Ti3B2Si (P63/mmc)

This crystal was built from Ti3C2Si (P63/mmc) by replacing C by B.

Method
VASP relaxed the cell in PBE, with PBE PAW potentials (B, Si, Ti_sv), a 520 eV cutoff, Gaussian smearing of 0.1 eV. That geometry also served for r2SCAN (Quantum ESPRESSO). A copy was also relaxed with the machine-learned potential PET-MAD-S 1.6.

Computing times, on virtual CPUs of a shared server
Method | k-points | One run
PBE (VASP) | 13×13×2 | not given
r2SCAN (Quantum ESPRESSO) | 13×13×2 | 4.3 min on 12 CPUs
PET-MAD-S 1.6 | n/a | under 1 s on 1 CPU
One run is the wall time to compute the 12-atom cell from scratch, at fixed geometry with those k-points, plus any analysis of its bands, orbitals and charges, which differs between methods.

The density of states is a broadened average over interpolated bands, and can be 20% or more from the value at the Fermi level itself.

Structure
The crystal is hexagonal (P63/mmc). Its primitive cell in POSCAR format:
Ti3B2Si
1.0
0 -2.7251 1.5733
0 2.7251 1.5733
-18.4147 0 0
B Si Ti
4 2 6
Direct
0.3333 0.6667 0.4267
0.6667 0.3333 0.9267
0.3333 0.6667 0.0733
0.6667 0.3333 0.5733
0 0 0.75
0 0 0.25
0.6667 0.3333 0.3589
0.3333 0.6667 0.8589
0.3333 0.6667 0.6411
0.6667 0.3333 0.1411
0 0 0.5
0 0 0

Properties
Formation energy (eV/atom): PBE gives −0.437, PET-MAD-S 1.6 gives −0.463
Volume per atom (Å³): PBE gives 13.16, PET-MAD-S 1.6 gives 13.13
Bulk modulus (GPa): PET-MAD-S 1.6 gives 149
Density of states within 0.4 eV of E_F (states/eV per atom): PBE gives 0.58, r2SCAN gives 0.53

It has no band gap in PBE, and the states at the Fermi level are mainly Ti d.

Stability
At 0 K, PET-MAD-S 1.6 finds it unstable, with imaginary vibration in a supercell of 48 atoms (down to 81i cm⁻¹).